Orthorhombic HfTiSiGeO8 from first principles

This crystal was derived from SnGeO4 (Cmmm; itself made from SnO2 by substitution) by replacing 50% of the Ge by Si in an ordered pattern, then replacing 50% of the Sn by Hf in an ordered pattern, then replacing Sn by Ti.

Structure relaxed by PBEsol in the program VASP. Also run on that structure: r2SCAN (VASP). Relaxed separately: the machine-learned potential SevenNet-0.

Computing times, on virtual CPUs of a shared server
Method | k-points | One run
PBEsol (VASP) | 7×7×7 | 4.2 min on 1 CPU
r2SCAN (VASP) | 7×7×7 | 4.8 min on 2 CPUs
SevenNet-0 | n/a | under 1 s on 1 CPU
One run is the wall time to compute the 12-atom cell from scratch, at fixed geometry with those k-points, plus any analysis of its bands, orbitals and charges, which differs between methods.

data_HfTiSiGeO8
_symmetry_space_group_name_H-M 'Imm2'
_symmetry_Int_Tables_number 44
_cell_length_a 6.367
_cell_length_b 6.47
_cell_length_c 5.836
_cell_angle_alpha 90
_cell_angle_beta 90
_cell_angle_gamma 90
loop_
_atom_site_label
_atom_site_fract_x
_atom_site_fract_y
_atom_site_fract_z
O1 0 0.1828 0.7646
O2 0 0.1841 0.2367
O3 0.2934 0 0.5132
O4 0.2884 0 0.987
Si1 0 0 0.9974
Ge1 0 0 0.5014
Hf1 0.5 0 0.248
Ti1 0 0.5 0.25

Hf has 6 O at 2.03 to 2.05 Å; Ti has 6 O at 1.91 to 2.05 Å; Si has 6 O at 1.80 to 1.84 Å.

At 0 K, SevenNet-0 finds no imaginary vibration at the zone centre.

Band gap (eV): PBEsol gives 1.40, r2SCAN gives 1.95
Formation energy (eV/atom): PBEsol gives −2.770
Volume per atom (Å³): PBEsol gives 10.02, SevenNet-0 gives 10.26
Bulk modulus (GPa): SevenNet-0 gives 221
Harmonic-mean electron mass (m_e): PBEsol gives 0.585
Harmonic-mean hole mass (m_e): PBEsol gives 1.69

In PBEsol the gap is direct; the valence edge is mainly O p.